Hexagonal MgHfInC from first principles

This crystal was derived from MgZrInC (P-6m2; itself made from Sc2InC by substitution) by replacing Zr by Hf.

We optimised the atoms and lattice with plane-wave r2SCAN in VASP, keeping the symmetry. For comparison we relaxed it with PBEsol (VASP) and the machine-learned potential SevenNet-l3i5.

Computing times, on virtual CPUs of a shared Intel Xeon server
Method | k-points | One run
r2SCAN (VASP) | 13×13×3 | not given
r2SCAN (GPAW) | 13×13×3 | 1.9 min on 8 CPUs
PBEsol (VASP) | 13×13×3 | not given
SevenNet-l3i5 | n/a | under 1 s on 1 CPU
One run is the wall time to compute the 8-atom cell from scratch, at fixed geometry with those k-points, plus any analysis of its bands, orbitals and charges, which differs between methods.

The formation energy's elemental references include diamond-cubic C. The density of states is a broadened average over interpolated bands, and can be 20% or more from the value at the Fermi level itself.

The crystal is hexagonal (P-6m2). Its primitive cell in extended XYZ format, in Å:
8
Lattice="3.3399 0 0 -1.6699 2.8924 0 0 0 14.8164" pbc="T T T"
C 0 0 3.858
C 0 0 10.959
Mg 0 1.928 12.276
Mg 0 1.928 2.54
Hf 1.67 0.964 4.877
Hf 1.67 0.964 9.94
In 1.67 0.964 0
In 0 1.928 7.408

Property | r2SCAN | PBEsol | SevenNet-l3i5
Formation energy (eV/atom) | −0.425 | −0.321 | −0.314
Volume per atom (Å³) | 17.89 | 17.62 | 18.21
Bulk modulus (GPa) | n/a | n/a | 72
Density of states at E_F (states/eV per atom) | 0.27 | 0.29 | n/a

It has no band gap in r2SCAN, and the states at the Fermi level are mainly In p and Hf d.

At 0 K, SevenNet-l3i5 finds no imaginary vibration in a supercell of 32 atoms.